Relaxed structures: PdNiGeSi

In PdNiGeSi, every Ni atom was replaced by Co, Ir or Pt. Each began in the structure of PdNiGeSi, and the atoms and the lattice relaxed within its symmetry.

PdCoGeSi (Pmn21), relaxed in PBE (VASP):
{"group": "Pmn2_1", "cell": {"a": 3.307, "b": 5.583, "c": 6.114}, "sites": [["Co", "2a", 0, 0.7446, 0.8012], ["Ge", "2a", 0, 0.9447, 0.4321], ["Pd", "2a", 0, 0.2723, 0.6897], ["Si", "2a", 0, 0.4226, 0.0769]]}

PdPtGeSi (Pmn21), held on the lattice of PdNiGeSi, relaxed in PBE (VASP):
{"group": "Pmn2_1", "cell": {"a": 3.36, "b": 5.713, "c": 6.028}, "sites": [["Ge", "2a", 0, 0.934, 0.4258], ["Pd", "2a", 0, 0.2676, 0.6897], ["Pt", "2a", 0, 0.7412, 0.8102], ["Si", "2a", 0, 0.426, 0.0743]]}
